Hexagonal HfFeB from first principles

The starting structure is that of TaFeB (P-62m), with Ta replaced by Hf.

The geometry is from PBEsol (VASP, 520 eV cutoff) under symmetry constraints. Single-point runs followed with r2SCAN (GPAW). Values from the machine-learned potential MACE-MPA-0 follow a separate relaxation.

Computing times, on virtual CPUs of a shared server
Method | k-points | One run
PBEsol (VASP) | 6×6×10 | not given
r2SCAN (GPAW) | 6×6×10 | 3.1 min on 6 CPUs
MACE-MPA-0 | n/a | under 1 s on 1 CPU
One run is the wall time to compute the 9-atom cell from scratch, at fixed geometry with those k-points, plus any analysis of its bands, orbitals and charges, which differs between methods.

The density of states is a broadened average over interpolated bands, and can be 20% or more from the value at the Fermi level itself. The properties listed below are for a state with no moment on Fe.

Method | Formation energy (eV/atom) | Volume per atom (Å³) | Bulk modulus (GPa) | Density of states at E_F (states/eV per atom)
PBEsol | −0.669 | 11.47 | n/a | 0.47
MACE-MPA-0 | −0.617 | 11.76 | 197 | n/a
r2SCAN | n/a | n/a | n/a | 0.32

It has no band gap in PBEsol, and the states at the Fermi level are mainly Fe d.

At 0 K, MACE-MPA-0 finds no imaginary vibration in a supercell of 18 atoms.

The crystal is hexagonal, P-62m (No. 189), with a = 6.165 Å, c = 3.137 Å. Its sites are B 2c (1/3, 2/3, 0), 1b (0, 0, 1/2); Fe 3f (0, 0.7609, 0); Hf 3g (0, 0.4066, 1/2).